Relaxed structures: C10H10F6IN2P

In C10H10F6IN2P, every F atom was replaced by Cl or Br. Each began in the structure of C10H10F6IN2P, and the atoms and the lattice relaxed within its symmetry.

C10H10F6IN2P (C2/m), relaxed in r2SCAN+D4:
{"group": "C2/m", "cell": {"a": 13.64, "b": 6.605, "c": 8.182, "beta": 105.6}, "sites": [["C", "4i", 0.1489, 0, 0.2618], ["C", "4i", 0.1693, 0.5, 0.6572], ["C", "4i", 0.1713, 0.5, 0.4882], ["C", "4i", 0.2359, 0, 0.5489], ["C", "4i", 0.2395, 0, 0.2163], ["F", "4i", 0.1218, 0.5, 0.0851], ["F", "8j", 0.0137, 0.327, 0.868], ["H", "4i", 0.0756, 0, 0.1694], ["H", "4i", 0.0979, 0.5, 0.6907], ["H", "4i", 0.1024, 0.5, 0.3853], ["H", "4i", 0.2299, 0, 0.678], ["H", "4i", 0.2383, 0, 0.0836], ["I", "2c", 0, 0, 0.5], ["N", "4i", 0.1484, 0, 0.4252], ["P", "2b", 0, 0.5, 0]]}

C10H10F6IN2P (C2/m), relaxed in HSE06+D3(BJ):
{"group": "C2/m", "cell": {"a": 13.609, "b": 6.674, "c": 8.232, "beta": 105.37}, "sites": [["C", "4i", 0.1482, 0, 0.2644], ["C", "4i", 0.1702, 0.5, 0.6572], ["C", "4i", 0.1721, 0.5, 0.4896], ["C", "4i", 0.2351, 0, 0.5479], ["C", "4i", 0.2386, 0, 0.2182], ["F", "4i", 0.1216, 0.5, 0.0815], ["F", "8j", 0.0128, 0.3294, 0.8686], ["H", "4i", 0.0749, 0, 0.173], ["H", "4i", 0.0989, 0.5, 0.6912], ["H", "4i", 0.1031, 0.5, 0.388], ["H", "4i", 0.2295, 0, 0.6765], ["H", "4i", 0.2373, 0, 0.0864], ["I", "2c", 0, 0, 0.5], ["N", "4i", 0.1478, 0, 0.4263], ["P", "2b", 0, 0.5, 0]]}

C10H10Cl6IN2P (C2/m), relaxed in rVV10:
{"group": "C2/m", "cell": {"a": 13.839, "b": 6.732, "c": 9.508, "beta": 98.46}, "sites": [["C", "4i", 0.1483, 0.5, 0.5914], ["C", "4i", 0.1711, 0.5, 0.453], ["C", "4i", 0.1799, 0, 0.3196], ["C", "4i", 0.2237, 0.5, 0.7065], ["C", "4i", 0.2313, 0, 0.5664], ["Cl", "4i", 0.1584, 0.5, 0.0779], ["Cl", "8j", 0.0227, 0.2697, 0.845], ["H", "4i", 0.0728, 0.5, 0.6108], ["H", "4i", 0.1149, 0.5, 0.3598], ["H", "4i", 0.1184, 0, 0.2341], ["H", "4i", 0.2088, 0.5, 0.8158], ["H", "4i", 0.2092, 0, 0.6717], ["I", "2c", 0, 0, 0.5], ["N", "4i", 0.159, 0, 0.454], ["P", "2b", 0, 0.5, 0]]}

C10H10Cl6IN2P (C2/m), relaxed in r2SCAN+D4:
{"group": "C2/m", "cell": {"a": 13.722, "b": 6.801, "c": 9.601, "beta": 98.25}, "sites": [["C", "4i", 0.1494, 0.5, 0.5905], ["C", "4i", 0.172, 0.5, 0.454], ["C", "4i", 0.1785, 0, 0.3235], ["C", "4i", 0.2251, 0.5, 0.7032], ["C", "4i", 0.2302, 0, 0.5656], ["Cl", "4i", 0.1562, 0.5, 0.0788], ["Cl", "8j", 0.0242, 0.2756, 0.8497], ["H", "4i", 0.0738, 0.5, 0.6103], ["H", "4i", 0.1157, 0.5, 0.3627], ["H", "4i", 0.1167, 0, 0.24], ["H", "4i", 0.208, 0, 0.6693], ["H", "4i", 0.2102, 0.5, 0.8108], ["I", "2c", 0, 0, 0.5], ["N", "4i", 0.1579, 0, 0.4557], ["P", "2b", 0, 0.5, 0]]}

C10H10Cl6IN2P (C2/m), relaxed in HSE06+D3(BJ):
{"group": "C2/m", "cell": {"a": 13.66, "b": 6.803, "c": 9.564, "beta": 98.3}, "sites": [["C", "4i", 0.1496, 0.5, 0.5906], ["C", "4i", 0.1721, 0.5, 0.4539], ["C", "4i", 0.1779, 0, 0.3237], ["C", "4i", 0.2256, 0.5, 0.7034], ["C", "4i", 0.23, 0, 0.5657], ["Cl", "4i", 0.156, 0.5, 0.0764], ["Cl", "8j", 0.0232, 0.2774, 0.85], ["H", "4i", 0.0737, 0.5, 0.6107], ["H", "4i", 0.1154, 0.5, 0.3623], ["H", "4i", 0.1159, 0, 0.2398], ["H", "4i", 0.2081, 0, 0.6701], ["H", "4i", 0.2108, 0.5, 0.8114], ["I", "2c", 0, 0, 0.5], ["N", "4i", 0.1574, 0, 0.4561], ["P", "2b", 0, 0.5, 0]]}

C10H10Br6IN2P (C2/m), relaxed in rVV10:
{"group": "C2/m", "cell": {"a": 13.913, "b": 7.031, "c": 9.854, "beta": 96.83}, "sites": [["Br", "4i", 0.1739, 0.5, 0.0673], ["Br", "8j", 0.0209, 0.2576, 0.8328], ["C", "4i", 0.1457, 0.5, 0.5739], ["C", "4i", 0.1732, 0.5, 0.4421], ["C", "4i", 0.1862, 0, 0.3354], ["C", "4i", 0.217, 0.5, 0.6865], ["C", "4i", 0.2286, 0, 0.5734], ["H", "4i", 0.0697, 0.5, 0.5904], ["H", "4i", 0.1204, 0.5, 0.3511], ["H", "4i", 0.128, 0, 0.2514], ["H", "4i", 0.1986, 0.5, 0.7908], ["H", "4i", 0.2032, 0, 0.6738], ["I", "2c", 0, 0, 0.5], ["N", "4i", 0.1607, 0, 0.4635], ["P", "2b", 0, 0.5, 0]]}

C10H10Br6IN2P (C2/m), relaxed in r2SCAN+D4:
{"group": "C2/m", "cell": {"a": 13.847, "b": 7.094, "c": 9.939, "beta": 96.64}, "sites": [["Br", "4i", 0.1701, 0.5, 0.0677], ["Br", "8j", 0.0218, 0.2646, 0.838], ["C", "4i", 0.1483, 0.5, 0.5745], ["C", "4i", 0.1754, 0.5, 0.4441], ["C", "4i", 0.1838, 0, 0.3381], ["C", "4i", 0.2197, 0.5, 0.6847], ["C", "4i", 0.2268, 0, 0.5719], ["H", "4i", 0.0725, 0.5, 0.5915], ["H", "4i", 0.1225, 0.5, 0.355], ["H", "4i", 0.1253, 0, 0.2561], ["H", "4i", 0.2014, 0, 0.6709], ["H", "4i", 0.2014, 0.5, 0.7876], ["I", "2c", 0, 0, 0.5], ["N", "4i", 0.1588, 0, 0.4644], ["P", "2b", 0, 0.5, 0]]}

C10H10Br6IN2P (C2/m), relaxed in HSE06+D3(BJ):
{"group": "C2/m", "cell": {"a": 13.698, "b": 7.029, "c": 9.9, "beta": 96.8}, "sites": [["Br", "4i", 0.1705, 0.5, 0.0665], ["Br", "8j", 0.0213, 0.2647, 0.8392], ["C", "4i", 0.1465, 0.5, 0.5749], ["C", "4i", 0.1734, 0.5, 0.4443], ["C", "4i", 0.184, 0, 0.3382], ["C", "4i", 0.2189, 0.5, 0.6852], ["C", "4i", 0.228, 0, 0.5718], ["H", "4i", 0.0701, 0.5, 0.5923], ["H", "4i", 0.1197, 0.5, 0.3549], ["H", "4i", 0.1248, 0, 0.2557], ["H", "4i", 0.2009, 0.5, 0.7886], ["H", "4i", 0.2029, 0, 0.6715], ["I", "2c", 0, 0, 0.5], ["N", "4i", 0.1591, 0, 0.4646], ["P", "2b", 0, 0.5, 0]]}
